Computed properties of Cu2MnSbS4 (I-42m)

The starting structure is a calculated one from the Alexandria database (agm004872864).

Method
The geometry is from r2SCAN (our DFT code, 500 eV cutoff) under symmetry constraints. Values from the hybrid HSE06 (our DFT code) and PBEsol (our DFT code) follow a separate relaxation.

Computing times, on virtual CPUs of a shared AMD EPYC server
Method | k-points | One run
r2SCAN (our DFT code) | 9×9×9 | 2.9 min on 2 CPUs
PBEsol (our DFT code) | 9×9×9 | 2.2 min on 1 CPU
r2SCAN+rVV10 (VASP) | 9×9×9 | not given
rMS-RPBEl (VASP) | 9×9×9 | not given
HSE06 (our DFT code) | 7×7×7 | 61 s on 16 CPUs
PBEsol+DMFT (w2dynamics) | 6×6×6 | not given
One run is the wall time to compute the 8-atom cell from scratch, at fixed geometry with those k-points, plus any analysis of its bands, orbitals and charges, which differs between methods. DMFT's k-points and times are for primitive cells, which can have fewer atoms, and one run covers its bands and all the iterations of its loop.

r2SCAN tends to overstate a metal's moments. The formation energy's elemental references include antiferromagnetic fcc Mn and the S8 molecule. HSE06 tends to make a metal's bands too wide and its moments too large, so a GGA is often nearer to measurement. The density of states is a broadened average over interpolated bands, and can be 20% or more from the value at the Fermi level itself. Bulk Cu2MnSbS4 was computed with parallel spins. At its relaxed geometry under PBEsol, the lower of two antiparallel starts ends about 80 meV per magnetic atom higher, and no other order was tried.

Properties
Property | r2SCAN | HSE06 | PBEsol
Formation energy (eV/atom) | −0.467 | −0.458 | −0.300
Spin moment per atom (μB) | 0.52 | 0.50 | 0.50
Volume per atom (Å³) | 20.77 | 21.29 | 19.82
Bulk modulus (GPa) | n/a | n/a | 73
Density of states within 0.4 eV of E_F (states/eV per atom) | 0.28 | 0.10 | 0.33
Shear modulus (GPa) | n/a | n/a | 7

It has no band gap in r2SCAN. It has none in HSE06 either. Dynamical mean-field theory (PBEsol+DMFT in w2dynamics; U = 6 eV and J = 0.76 eV on Mn d; a static U of 3 eV on S p and 2 eV on Sb p) describes the paramagnet at 600 K. Such results depend on U and J, and some true Mott insulators stay metals. The paramagnet is a metal whose carriers scatter off the localised d electrons of Mn, so no mass enhancement is given. It has unscreened d moments of up to 4.3 μB.

Stability
At 0 K, r2SCAN finds no imaginary vibration at the zone centre, though the machine-learned potential MACE-MPA-0 finds it unstable, with imaginary vibration in a supercell of 64 atoms (down to 30i cm⁻¹).

Structure
{"space_group": "I-42m (No. 121)", "abc_angstrom": [5.538, 5.538, 10.833], "angles": [90, 90, 90], "sites": [["S", "8i", 0.2651, 0.2651, 0.3615], ["Mn", "2a", 0, 0, 0], ["Cu", "4d", 0, 0.5, 0.25], ["Sb", "2b", 0, 0, 0.5]]}